Relaxed structures: Pt2NiCuAl4

Shear strain was applied to Pt2NiCuAl4 between [001] and [010]. The strain is the decrease of the right angle between them, in hundredths of a radian. Indices refer to the conventional cell of the ordered crystal (Amm2). Only the atoms relaxed in the strained cells.

Pt2NiCuAl4 (Amm2), +1.5% shear strain between [001] and [010], relaxed in PBE:
{"group": "Pm", "cell": {"a": 5.979, "b": 3.087, "c": 6.632, "beta": 115.93}, "sites": [["Al", "1a", 0.1376, 0, 0.7566], ["Al", "1a", 0.3889, 0, 0.244], ["Al", "1a", 0.6193, 0, 0.7562], ["Al", "1a", 0.8553, 0, 0.245], ["Cu", "1b", 0.7544, 0.5, 0.5087], ["Ni", "1b", 0.4984, 0.5, 0.997], ["Pt", "1b", 0.2485, 0.5, 0.4955], ["Pt", "1b", 0.9975, 0.5, 0.997]]}

Pt2NiCuAl4 (Amm2), +3% shear strain between [001] and [010], relaxed in PBE:
{"group": "Pm", "cell": {"a": 5.98, "b": 3.087, "c": 6.592, "beta": 115.24}, "sites": [["Al", "1a", 0.138, 0, 0.7569], ["Al", "1a", 0.3886, 0, 0.2434], ["Al", "1a", 0.6194, 0, 0.7561], ["Al", "1a", 0.8553, 0, 0.2456], ["Cu", "1b", 0.7545, 0.5, 0.5088], ["Ni", "1b", 0.4983, 0.5, 0.9969], ["Pt", "1b", 0.2493, 0.5, 0.4955], ["Pt", "1b", 0.9966, 0.5, 0.997]]}

Pt2NiCuAl4 (Amm2), +4.5% shear strain between [001] and [010], relaxed in PBE:
{"group": "Pm", "cell": {"a": 5.98, "b": 3.087, "c": 6.553, "beta": 114.54}, "sites": [["Al", "1a", 0.1384, 0, 0.7571], ["Al", "1a", 0.3883, 0, 0.2429], ["Al", "1a", 0.6195, 0, 0.7559], ["Al", "1a", 0.8553, 0, 0.2461], ["Cu", "1b", 0.7547, 0.5, 0.509], ["Ni", "1b", 0.4982, 0.5, 0.9968], ["Pt", "1b", 0.2501, 0.5, 0.4955], ["Pt", "1b", 0.9955, 0.5, 0.9968]]}
